Orthorhombic RuCoPtNi from first principles

This crystal was modelled from FeCoPtNi (Pmm2; itself made from NiFe by substitution) by replacing Fe by Ru.

How was it computed?
VASP relaxed the cell in PBEsol, with PBE PAW potentials (Co, Ni, Ru_pv, Pt), a 500 eV cutoff, Gaussian smearing of 0.1 eV. That geometry also served for r2SCAN (VASP). A copy was also relaxed with the machine-learned potential PET-OMat-S.

Computing times, on virtual CPUs of a shared server
Method | k-points | One run
PBEsol (VASP) | 13×10×7 | 4.5 min on 1 CPU
r2SCAN (VASP) | 13×10×7 | 5.3 min on 4 CPUs
PET-OMat-S | n/a | under 1 s on 1 CPU
One run is the wall time to compute the 4-atom cell from scratch, at fixed geometry with those k-points, plus any analysis of its bands, orbitals and charges, which differs between methods.

The density of states is a broadened average over interpolated bands, and can be 20% or more from the value at the Fermi level itself. Bulk RuCoPtNi was computed with parallel spins. At its relaxed geometry under PBEsol, the lower of two antiparallel starts ends about 15 meV per magnetic atom higher, and no other order was tried.

Where are the atoms?
data_RuCoPtNi
_symmetry_space_group_name_H-M 'Pmm2'
_symmetry_Int_Tables_number 25
_cell_length_a 2.625
_cell_length_b 3.537
_cell_length_c 5.292
_cell_angle_alpha 90
_cell_angle_beta 90
_cell_angle_gamma 90
loop_
_atom_site_label
_atom_site_fract_x
_atom_site_fract_y
_atom_site_fract_z
Ru1 0 0 0.5034
Co1 0.5 0.5 0.7337
Ni1 0.5 0.5 0.262
Pt1 0 0 0.001

What does the calculation predict?
Formation energy (eV/atom): PBEsol gives 0.038, PET-OMat-S gives 0.046
Spin moment per atom (μB): PBEsol gives 0.30, r2SCAN gives 0.42
Volume per atom (Å³): PBEsol gives 12.29, PET-OMat-S gives 12.75
Bulk modulus (GPa): PET-OMat-S gives 204
Density of states at E_F (states/eV per atom): PBEsol gives 1.25, r2SCAN gives 1.04

It has no band gap in PBEsol, and the states at the Fermi level are mainly Co d, Ru d and Ni d.

What is known of its stability?
At 0 K, PET-OMat-S finds no imaginary vibration in a supercell of 64 atoms. In PBEsol it is unstable against its elements.